Relaxed structures: HfTe3

In HfTe3, a fraction x of the Hf atoms was replaced by Ti. Every composition used one cell of 8 atoms with 2 of these sites, and the atoms and the lattice relaxed.

HfTe3 (P21/m), relaxed in vdW-DF3-opt1 (Quantum ESPRESSO):
{"group": "P2_1/m", "cell": {"a": 5.904, "b": 3.855, "c": 10.078, "beta": 97.81}, "sites": [["Hf", "2e", 0.2108, 0.75, 0.3313], ["Te", "2e", 0.0749, 0.75, 0.8325], ["Te", "2e", 0.2639, 0.25, 0.5531], ["Te", "2e", 0.4133, 0.25, 0.1617]]}

HfTe3 (P21/m), relaxed in LDA (VASP):
{"group": "P2_1/m", "cell": {"a": 5.826, "b": 3.799, "c": 9.915, "beta": 97.68}, "sites": [["Hf", "2e", 0.2114, 0.75, 0.3307], ["Te", "2e", 0.0742, 0.75, 0.8345], ["Te", "2e", 0.2638, 0.25, 0.5548], ["Te", "2e", 0.4153, 0.25, 0.16]]}

HfTe3 (P21/m), relaxed in r2SCAN+D3(BJ)-ATM (our DFT code):
{"group": "P2_1/m", "cell": {"a": 5.907, "b": 3.912, "c": 10.209, "beta": 97.84}, "sites": [["Hf", "2e", 0.2113, 0.75, 0.3329], ["Te", "2e", 0.0713, 0.75, 0.8276], ["Te", "2e", 0.2636, 0.25, 0.5504], ["Te", "2e", 0.4108, 0.25, 0.1664]]}

HfTiTe6 (Pm), relaxed in vdW-DF3-opt1 (Quantum ESPRESSO):
{"group": "Pm", "cell": {"a": 5.89, "b": 3.772, "c": 9.992, "beta": 97.42}, "sites": [["Hf", "1a", 0.7862, 0, 0.6672], ["Te", "1a", 0.261, 0, 0.5457], ["Te", "1a", 0.4151, 0, 0.1667], ["Te", "1a", 0.9366, 0, 0.1717], ["Te", "1b", 0.0722, 0.5, 0.8349], ["Te", "1b", 0.5803, 0.5, 0.8404], ["Te", "1b", 0.7352, 0.5, 0.443], ["Ti", "1b", 0.2134, 0.5, 0.3303]]}

HfTiTe6 (Pm), relaxed in LDA (VASP):
{"group": "Pm", "cell": {"a": 5.808, "b": 3.703, "c": 9.851, "beta": 97.45}, "sites": [["Hf", "1a", 0.7865, 0, 0.6669], ["Te", "1a", 0.2612, 0, 0.5472], ["Te", "1a", 0.4152, 0, 0.1654], ["Te", "1a", 0.9353, 0, 0.1697], ["Te", "1b", 0.0735, 0.5, 0.8376], ["Te", "1b", 0.5804, 0.5, 0.8424], ["Te", "1b", 0.7351, 0.5, 0.4408], ["Ti", "1b", 0.2129, 0.5, 0.33]]}

HfTiTe6 (Pm), relaxed in r2SCAN+D3(BJ)-ATM (our DFT code):
{"group": "Pm", "cell": {"a": 5.906, "b": 3.838, "c": 10.118, "beta": 97.96}, "sites": [["Hf", "1a", 0.7882, 0, 0.6667], ["Te", "1a", 0.2624, 0, 0.5433], ["Te", "1a", 0.3994, 0, 0.1688], ["Te", "1a", 0.9415, 0, 0.1784], ["Te", "1b", 0.0752, 0.5, 0.8284], ["Te", "1b", 0.5852, 0.5, 0.8343], ["Te", "1b", 0.7343, 0.5, 0.445], ["Ti", "1b", 0.2138, 0.5, 0.3351]]}

HfTiTe6 (Pm), relaxed in HSE06+D3(BJ) (our DFT code):
{"group": "Pm", "cell": {"a": 5.727, "b": 3.764, "c": 9.694, "beta": 98.59}, "sites": [["Hf", "1a", 0.7914, 0, 0.6693], ["Te", "1a", 0.2618, 0, 0.5465], ["Te", "1a", 0.3987, 0, 0.1593], ["Te", "1a", 0.9268, 0, 0.169], ["Te", "1b", 0.0864, 0.5, 0.8376], ["Te", "1b", 0.5943, 0.5, 0.8495], ["Te", "1b", 0.7325, 0.5, 0.4401], ["Ti", "1b", 0.208, 0.5, 0.3286]]}

TiTe3 (P21/m), relaxed in rVV10 (our DFT code):
{"group": "P2_1/m", "cell": {"a": 5.997, "b": 3.777, "c": 10.102, "beta": 97.77}, "sites": [["Te", "2e", 0.0634, 0.75, 0.8258], ["Te", "2e", 0.2649, 0.25, 0.5463], ["Te", "2e", 0.4137, 0.25, 0.1656], ["Ti", "2e", 0.2168, 0.75, 0.3309]]}

TiTe3 (P21/m), relaxed in vdW-DF3-opt1 (Quantum ESPRESSO):
{"group": "P2_1/m", "cell": {"a": 5.876, "b": 3.693, "c": 9.888, "beta": 97.51}, "sites": [["Te", "2e", 0.0662, 0.75, 0.8294], ["Te", "2e", 0.2635, 0.25, 0.5489], ["Te", "2e", 0.4164, 0.25, 0.1642], ["Ti", "2e", 0.2145, 0.75, 0.3311]]}

TiTe3 (P21/m), relaxed in LDA (VASP):
{"group": "P2_1/m", "cell": {"a": 5.791, "b": 3.629, "c": 9.717, "beta": 97.59}, "sites": [["Te", "2e", 0.0681, 0.75, 0.8315], ["Te", "2e", 0.2638, 0.25, 0.5509], ["Te", "2e", 0.4156, 0.25, 0.1623], ["Ti", "2e", 0.2137, 0.75, 0.331]]}

TiTe3 (P21/m), relaxed in r2SCAN+D3(BJ)-ATM (our DFT code):
{"group": "P2_1/m", "cell": {"a": 5.88, "b": 3.742, "c": 10.008, "beta": 98.22}, "sites": [["Te", "2e", 0.0663, 0.75, 0.8231], ["Te", "2e", 0.2665, 0.25, 0.5462], ["Te", "2e", 0.4092, 0.25, 0.167], ["Ti", "2e", 0.2161, 0.75, 0.3323]]}

TiTe3 (P21/m), relaxed in HSE06+D3(BJ) (our DFT code):
{"group": "P2_1/m", "cell": {"a": 5.716, "b": 3.661, "c": 9.564, "beta": 99.35}, "sites": [["Te", "2e", 0.0814, 0.75, 0.8303], ["Te", "2e", 0.2676, 0.25, 0.5522], ["Te", "2e", 0.3953, 0.25, 0.1547], ["Ti", "2e", 0.2089, 0.75, 0.3294]]}
